Relaxed structures: Ga3AlP4

The amount of Si in Ga3AlP4 was varied, by putting it in place of one Ga atom (site 2 of 3) in cells of 32 and 16 atoms. In each cell the atoms and the lattice relaxed.

Si substituting for Ga (site 2 of 3) in Ga3AlP4 (P3m1), 8.33% Si, spin-polarized, relaxed in PBEsol (Quantum ESPRESSO):
{"group": "P3m1", "cell": {"a": 7.695, "c": 12.529}, "sites": [["Al", "1c", "2/3", "1/3", 0.2481], ["Al", "3d", 0.1669, 0.3339, 0.2532], ["Ga", "1a", 0, 0, 0.9997], ["Ga", "1c", "2/3", "1/3", 0.7512], ["Ga", "3d", 0.0013, 0.5006, 0.9995], ["Ga", "3d", 0.1655, 0.3311, 0.7488], ["Ga", "3d", 0.5022, 0.0043, 0.4995], ["P", "1a", 0, 0, 0.3213], ["P", "1a", 0, 0, 0.8117], ["P", "1c", "2/3", "1/3", 0.06], ["P", "1c", "2/3", "1/3", 0.564], ["P", "3d", 0.0017, 0.5008, 0.8104], ["P", "3d", 0.1633, 0.3266, 0.5593], ["P", "3d", 0.1661, 0.3321, 0.0638], ["P", "3d", 0.501, 0.0019, 0.3122], ["Si", "1a", 0, 0, 0.5037]]}

Si substituting for Ga (site 2 of 3) in Ga3AlP4 (P3m1), 8.33% Si, spin-polarized, relaxed in LDA (CP2K):
{"group": "P3m1", "cell": {"a": 7.643, "c": 12.463}, "sites": [["Al", "1c", "2/3", "1/3", 0.2481], ["Al", "3d", 0.167, 0.334, 0.2531], ["Ga", "1a", 0, 0, 0.9998], ["Ga", "1c", "2/3", "1/3", 0.7512], ["Ga", "3d", 0.0013, 0.5006, 0.9994], ["Ga", "3d", 0.1655, 0.331, 0.7487], ["Ga", "3d", 0.5022, 0.0044, 0.4993], ["P", "1a", 0, 0, 0.3211], ["P", "1a", 0, 0, 0.812], ["P", "1c", "2/3", "1/3", 0.0602], ["P", "1c", "2/3", "1/3", 0.5641], ["P", "3d", 0.0017, 0.5008, 0.8105], ["P", "3d", 0.1633, 0.3267, 0.5595], ["P", "3d", 0.1661, 0.3322, 0.064], ["P", "3d", 0.501, 0.0019, 0.3121], ["Si", "1a", 0, 0, 0.5035]]}

Si substituting for Ga (site 2 of 3) in Ga3AlP4 (P3m1), 16.7% Si, relaxed in PBEsol (Quantum ESPRESSO):
16
Lattice="1.9307 -3.3441 0 -3.8614 0 0 0 0 -24.7925" pbc="T T T"
P 0 -2.229 -22.533
Ga 0 0 -21.749
P 0 0 -19.385
Ga 0 -2.229 -18.599
P 0 -2.229 -16.233
Al 0 0 -15.446
P 0 0 -13.072
Ga 0 -2.229 -12.28
P 0 -2.229 -9.913
Ga 0 0 -9.171
P 0 0 -6.811
Si 0 -2.229 -6.264
P 0 -2.229 -4.016
Al 0 0 -3.271
P 0 0 -0.898
Ga 0 -2.229 -0.104

Si substituting for Ga (site 2 of 3) in Ga3AlP4 (P3m1), 16.7% Si, relaxed in LDA (CP2K):
16
Lattice="1.917 -3.3204 0 -3.834 0 0 0 0 -24.6591" pbc="T T T"
P 0 -2.214 -22.408
Ga 0 0 -21.628
P 0 0 -19.28
Ga 0 -2.214 -18.499
P 0 -2.214 -16.147
Al 0 0 -15.368
P 0 0 -13.01
Ga 0 -2.214 -12.22
P 0 -2.214 -9.867
Ga 0 0 -9.127
P 0 0 -6.78
Si 0 -2.214 -6.224
P 0 -2.214 -3.989
Al 0 0 -3.246
P 0 0 -0.89
Ga 0 -2.214 -0.096
